Computed properties of TiTaCoAl3 (Amm2)

The starting structure is that of TiAl2 (Cmmm), with 1/2 of the Ti replaced by Ta and 1/4 of the Al replaced by Co in one ordered arrangement.

PBEsol: plane-wave DFT (VASP), gave the structure
MACE-MPA-0: machine-learned potential, relaxed for itself

Computing times, on virtual CPUs of a shared server
Method | k-points | One run
PBEsol (VASP) | 9×10×10 | 3.6 min on 6 CPUs
MACE-MPA-0 | n/a | under 1 s on 1 CPU
One run is the wall time to compute the 6-atom cell from scratch, at fixed geometry with those k-points, plus any analysis of its bands, orbitals and charges, which differs between methods.

The density of states is a broadened average over interpolated bands, and can be 20% or more from the value at the Fermi level itself. Bulk TiTaCoAl3 was computed with parallel spins. At its relaxed geometry under PBEsol, one antiparallel start ends within 15 meV per magnetic atom, so the true order is left open.

Property | Method and value
Formation energy (eV/atom) | PBEsol gives −0.314, MACE-MPA-0 gives −0.300
Spin moment per atom (μB) | PBEsol gives 0.11
Volume per atom (Å³) | PBEsol gives 14.62, MACE-MPA-0 gives 15.05
Bulk modulus (GPa) | MACE-MPA-0 gives 148
Density of states at E_F (states/eV per atom) | PBEsol gives 0.74

It has no band gap in PBEsol, and the states at the Fermi level are mainly Co d and Ti d. The force field EAM has no result, as it relaxes the parent to another structure.

At 0 K, MACE-MPA-0 finds no imaginary vibration in a supercell of 48 atoms.

The crystal is orthorhombic, Amm2 (No. 38), with a = 3.960 Å, b = 3.762 Å, c = 11.775 Å. Its sites are Al 2b (1/2, 0, 0.0016), 2b (1/2, 0, 0.6622), 2b (1/2, 0, 0.3368); Ti 2a (0, 0, 0.1585); Co 2a (0, 0, 0.5006); Ta 2a (0, 0, 0.8403).